Monoclinic ZrTiGe4O12 from first principles

The starting structure is that of TiSi2O6 (C2/c), with half of the Ti replaced by Zr and Si replaced by Ge in one ordered arrangement.

How was it computed?
Structure relaxed by PBE in the program GPAW. Relaxed separately: the machine-learned potential MACE-MPA-0.

Computing times, on virtual CPUs of a shared server
Method | k-points | One run
PBE (GPAW) | 4×4×4 | 3.1 min on 8 CPUs
TPSS (VASP) | 4×4×4 | not given
MACE-MPA-0 | n/a | under 1 s on 1 CPU
One run is the wall time to compute the 18-atom cell from scratch, at fixed geometry with those k-points, plus any analysis of its bands, orbitals and charges, which differs between methods.

Where are the atoms?
The crystal is monoclinic (C2). Its primitive cell in extended XYZ format, in Å:
18
Lattice="-1.7454 -4.6001 -4.8595 -1.7454 4.6001 -4.8595 5.6889 0 0.0009" pbc="T T T"
O 1.806 0.583 -1.088
O 4.531 -0.602 -1.047
O 1.646 2.431 -3.55
O 0.457 -0.214 -3.521
O 4.438 -2.418 -3.396
O 3.31 0.227 -3.577
O 1.741 -0.214 -6.197
O 0.552 2.431 -6.168
O -1.112 0.227 -6.141
O -2.24 -2.418 -6.322
O 0.392 0.583 -8.63
O -2.333 -0.602 -8.671
Ti 1.099 3.584 -4.859
Ge 1.782 0.777 -2.874
Ge 4.596 -0.753 -2.845
Ge 0.416 0.777 -6.844
Ge -2.398 -0.753 -6.873
Zr -1.745 -3.645 -4.859

What does the calculation predict?
Band gap (eV): PBE gives 3.27
Formation energy (eV/atom): PBE gives −2.112, MACE-MPA-0 gives −2.308
Volume per atom (Å³): PBE gives 14.13, MACE-MPA-0 gives 14.09
Bulk modulus (GPa): MACE-MPA-0 gives 79
Harmonic-mean electron mass (m_e): PBE gives 1.723

In PBE the gap is direct; the valence edge is mainly O p; the conduction edge is mainly Ti d. In VASP, PBE gives a harmonic-mean electron mass of 1.949 m_e. The force field rigid-ion Morse disagrees on the bulk modulus, giving 111 GPa.

What is known of its stability?
At 0 K, MACE-MPA-0 finds no imaginary vibration at the zone centre.